Relaxed structures: TaNb2P3

Shear strain was applied to TaNb2P3 between [010] and [100]. The strain is the decrease of the right angle between them, in hundredths of a radian. Indices refer to the conventional cell of the ordered crystal (Imm2). On the tetragonal axes of the simpler crystal in which Nb and Ta aren't told apart, [010] is of the type <100> and [100] is of the type <100>. Only the atoms relaxed in the strained cells.

TaNb2P3 (Imm2), +0.75% shear strain between [010] and [100], relaxed in PBEsol (VASP):
{"group": "C2", "cell": {"a": 4.67, "b": 33.901, "c": 3.314, "beta": 134.78}, "sites": [["Nb", "2a", 0, 0.1667, 0], ["Nb", "2a", 0, 0.4998, 0], ["Nb", "2b", 0, 0.5832, 0.5], ["Nb", "2b", 0, 0.9165, 0.5], ["P", "2a", 0, 0.3059, 0], ["P", "2a", 0, 0.6391, 0], ["P", "2a", 0, 0.9724, 0], ["P", "2b", 0, 0.0557, 0.5], ["P", "2b", 0, 0.3892, 0.5], ["P", "2b", 0, 0.7225, 0.5], ["Ta", "2a", 0, 0.8335, 0], ["Ta", "2b", 0, 0.2502, 0.5]]}

TaNb2P3 (Imm2), +1.5% shear strain between [010] and [100], relaxed in PBEsol (VASP):
{"group": "C2", "cell": {"a": 4.652, "b": 33.901, "c": 3.314, "beta": 134.56}, "sites": [["Nb", "2a", 0, 0.1667, 0], ["Nb", "2a", 0, 0.4998, 0], ["Nb", "2b", 0, 0.5832, 0.5], ["Nb", "2b", 0, 0.9165, 0.5], ["P", "2a", 0, 0.3059, 0], ["P", "2a", 0, 0.6391, 0], ["P", "2a", 0, 0.9724, 0], ["P", "2b", 0, 0.0557, 0.5], ["P", "2b", 0, 0.3892, 0.5], ["P", "2b", 0, 0.7225, 0.5], ["Ta", "2a", 0, 0.8335, 0], ["Ta", "2b", 0, 0.2502, 0.5]]}

TaNb2P3 (Imm2), +2.25% shear strain between [010] and [100], relaxed in PBEsol (VASP):
{"group": "C2", "cell": {"a": 4.635, "b": 33.901, "c": 3.314, "beta": 134.35}, "sites": [["Nb", "2a", 0, 0.1667, 0], ["Nb", "2a", 0, 0.4998, 0], ["Nb", "2b", 0, 0.5832, 0.5], ["Nb", "2b", 0, 0.9165, 0.5], ["P", "2a", 0, 0.3059, 0], ["P", "2a", 0, 0.6391, 0], ["P", "2a", 0, 0.9724, 0], ["P", "2b", 0, 0.0557, 0.5], ["P", "2b", 0, 0.3892, 0.5], ["P", "2b", 0, 0.7225, 0.5], ["Ta", "2a", 0, 0.8335, 0], ["Ta", "2b", 0, 0.2502, 0.5]]}
